Relaxed structures: Mg2BiS

In Mg2BiS, every Mg atom was replaced by Mn or Zn. Each began in the structure of Mg2BiS, and the atoms and the lattice relaxed within its symmetry.

Mg2BiS (R-3m), relaxed in PBEsol (our DFT code):
{"group": "R-3m", "cell": {"a": 3.763, "c": 21.466}, "sites": [["Bi", "3a", 0, 0, 0], ["Mg", "6c", 0, 0, 0.235], ["S", "3b", 0, 0, 0.5]]}

Mg2BiS (R-3m), relaxed in LDA (GPAW):
{"group": "R-3m", "cell": {"a": 3.726, "c": 21.173}, "sites": [["Bi", "3a", 0, 0, 0], ["Mg", "6c", 0, 0, 0.2352], ["S", "3b", 0, 0, 0.5]]}

Mg2BiS (R-3m), relaxed in r2SCAN+rVV10 (VASP):
{"group": "R-3m", "cell": {"a": 3.777, "c": 21.255}, "sites": [["Bi", "3a", 0, 0, 0], ["Mg", "6c", 0, 0, 0.2355], ["S", "3b", 0, 0, 0.5]]}

Mg2BiS (R-3m), relaxed in HSE06 (our DFT code):
{"group": "R-3m", "cell": {"a": 3.778, "c": 21.394}, "sites": [["Bi", "3a", 0, 0, 0], ["Mg", "6c", 0, 0, 0.2354], ["S", "3b", 0, 0, 0.5]]}

Mg2BiS (R-3m), relaxed in AM05 (SIESTA):
{"group": "R-3m", "cell": {"a": 3.792, "c": 21.699}, "sites": [["Bi", "3a", 0, 0, 0], ["Mg", "6c", 0, 0, 0.2349], ["S", "3b", 0, 0, 0.5]]}

Mn2BiS (R-3m), spin-polarized, relaxed in PBEsol (our DFT code):
{"group": "R-3m", "cell": {"a": 3.604, "c": 18.531}, "sites": [["Bi", "3a", 0, 0, 0], ["Mn", "6c", 0, 0, 0.2254], ["S", "3b", 0, 0, 0.5]]}

Mn2BiS (R-3m), spin-polarized, relaxed in HSE06 (our DFT code):
{"group": "R-3m", "cell": {"a": 3.779, "c": 20.91}, "sites": [["Bi", "3a", 0, 0, 0], ["Mn", "6c", 0, 0, 0.2369], ["S", "3b", 0, 0, 0.5]]}

Zn2BiS (R-3m), relaxed in PBEsol (our DFT code):
{"group": "R-3m", "cell": {"a": 3.615, "c": 21.0}, "sites": [["Bi", "3a", 0, 0, 0], ["S", "3b", 0, 0, 0.5], ["Zn", "6c", 0, 0, 0.2329]]}

Zn2BiS (R-3m), relaxed in LDA (GPAW):
{"group": "R-3m", "cell": {"a": 3.58, "c": 20.605}, "sites": [["Bi", "3a", 0, 0, 0], ["S", "3b", 0, 0, 0.5], ["Zn", "6c", 0, 0, 0.2332]]}

Zn2BiS (R-3m), relaxed in r2SCAN+rVV10 (VASP):
{"group": "R-3m", "cell": {"a": 3.647, "c": 20.868}, "sites": [["Bi", "3a", 0, 0, 0], ["S", "3b", 0, 0, 0.5], ["Zn", "6c", 0, 0, 0.2336]]}

Zn2BiS (R-3m), relaxed in HSE06 (our DFT code):
{"group": "R-3m", "cell": {"a": 3.664, "c": 21.248}, "sites": [["Bi", "3a", 0, 0, 0], ["S", "3b", 0, 0, 0.5], ["Zn", "6c", 0, 0, 0.2331]]}

Zn2BiS (R-3m), relaxed in AM05 (SIESTA):
{"group": "R-3m", "cell": {"a": 3.633, "c": 21.077}, "sites": [["Bi", "3a", 0, 0, 0], ["S", "3b", 0, 0, 0.5], ["Zn", "6c", 0, 0, 0.2332]]}
